Relaxed structures: Hf3PtS4Te4

One point defect at a time was put into Hf3PtS4Te4: Te vacancy (site 2 of 2); S interstitial. The perfect cell has 24 atoms. Its lattice was held, and the atoms relaxed.

Hf3PtS4Te4 (P2/m), relaxed in rVV10:
{"group": "P2/m", "cell": {"a": 6.562, "b": 3.812, "c": 12.957, "beta": 92.42}, "sites": [["Hf", "1f", 0, 0.5, 0.5], ["Hf", "2m", 0.0072, 0, 0.2173], ["Pt", "1b", 0, 0.5, 0], ["S", "2m", 0.2186, 0, 0.941], ["S", "2n", 0.2297, 0.5, 0.1573], ["Te", "2m", 0.2725, 0, 0.4117], ["Te", "2n", 0.2698, 0.5, 0.687]]}

A neutral Te vacancy (site 2 of 2) in Hf3PtS4Te4 (P2/m), 24-atom cell, relaxed in r2SCAN+D3(BJ):
23
Lattice="-6.6487 3.7536 -0.1343 6.6487 3.7536 0.1343 -0.2722 -3.7536 -12.7894" pbc="T T T"
Pt -0.236 -1.91 -12.781
Pt -0.236 1.91 -12.781
S -5.311 0 -12.114
S 1.197 0 -12.046
S -1.628 -1.874 -10.803
S -1.628 1.874 -10.803
Hf -0.152 0 -10.067
Hf -0.135 3.754 -10.1
Te -5.076 1.852 -8.782
Te 1.573 1.902 -8.648
Te -2.081 0 -7.645
Te -1.935 3.754 -7.598
Hf -0.304 -1.761 -6.53
Hf -0.304 1.761 -6.53
Te 1.565 0 -5.288
Te -1.746 1.928 -4.077
Te 4.903 1.826 -3.943
Hf -0.018 0 -2.751
Hf -0.176 3.754 -2.491
S 1.424 1.897 -1.988
S 1.424 5.61 -1.988
S -1.593 3.754 -0.671
S 5.24 3.754 -0.612

A neutral Te vacancy (site 2 of 2) in Hf3PtS4Te4 (P2/m), 24-atom cell, relaxed in rVV10:
23
Lattice="-6.5602 3.8116 -0.1387 6.5602 3.8116 0.1387 -0.2737 -3.8116 -12.9542" pbc="T T T"
Pt -0.239 -1.923 -12.945
Pt -0.239 1.923 -12.945
S -5.195 0 -12.273
S 1.248 0 -12.184
S -1.669 -1.9 -10.935
S -1.669 1.9 -10.935
Hf -0.151 3.812 -10.262
Hf -0.167 0 -10.225
Te -4.979 1.882 -8.922
Te 1.581 1.93 -8.783
Te -2.094 0 -7.724
Te -1.936 3.812 -7.688
Hf -0.289 -1.788 -6.61
Hf -0.289 1.788 -6.61
Te 1.585 0 -5.341
Te -1.752 1.948 -4.121
Te 4.808 1.864 -3.982
Hf -0.005 0 -2.735
Hf -0.172 3.812 -2.53
S 1.459 1.936 -2.022
S 1.459 5.687 -2.022
S -1.629 3.812 -0.699
S 5.103 3.812 -0.619

A neutral S interstitial in Hf3PtS4Te4 (P2/m), 24-atom cell, relaxed in r2SCAN+D3(BJ):
25
Lattice="-6.6487 3.7536 -0.1343 6.6487 3.7536 0.1343 -0.2722 -3.7536 -12.7894" pbc="T T T"
Pt -0.81 -1.878 -12.615
Pt -0.81 1.878 -12.615
S -5.964 0 -12.295
S 0.704 0 -12.089
S -2.415 1.898 -10.574
S 4.233 1.856 -10.439
Hf -0.908 0 -10.232
Hf -0.832 3.754 -10.183
Te 1.05 -1.84 -8.922
Te 1.05 1.84 -8.922
Te -1.632 0 -7.419
Te -1.775 3.754 -7.332
Hf -6.466 1.81 -6.284
Hf 0.183 1.944 -6.149
Te 2.477 3.754 -5.886
Te 2.029 0 -5.254
S 0.266 3.754 -4.392
Te -1.475 1.375 -3.847
Te 5.174 2.379 -3.713
S -4.489 1.913 -2.246
S 2.16 1.84 -2.111
Hf 0.547 0 -2.016
Hf 0.756 3.754 -1.865
S -1.596 3.754 -0.966
S 4.98 3.754 -0.665

A neutral S interstitial in Hf3PtS4Te4 (P2/m), 24-atom cell, relaxed in rVV10:
25
Lattice="-6.5602 3.8116 -0.1387 6.5602 3.8116 0.1387 -0.2737 -3.8116 -12.9542" pbc="T T T"
Pt -0.81 -1.907 -12.78
Pt -0.81 1.907 -12.78
S -5.837 0 -12.449
S 0.749 0 -12.247
S -2.451 1.925 -10.701
S 4.109 1.887 -10.562
Hf -0.915 0 -10.402
Hf -0.845 3.812 -10.336
Te 1.056 -1.875 -9.041
Te 1.056 1.875 -9.041
Te -1.567 0 -7.552
Te -1.779 3.812 -7.435
Hf -6.365 1.831 -6.349
Hf 0.195 1.981 -6.211
Te 2.476 3.812 -5.988
Te 2.051 0 -5.282
S 0.213 3.812 -4.421
Te -1.495 1.402 -3.899
Te 5.065 2.41 -3.76
S -4.391 1.946 -2.262
S 2.169 1.866 -2.123
Hf 0.546 0 -2.035
Hf 0.755 3.812 -1.893
S -1.621 3.812 -0.985
S 4.863 3.812 -0.672
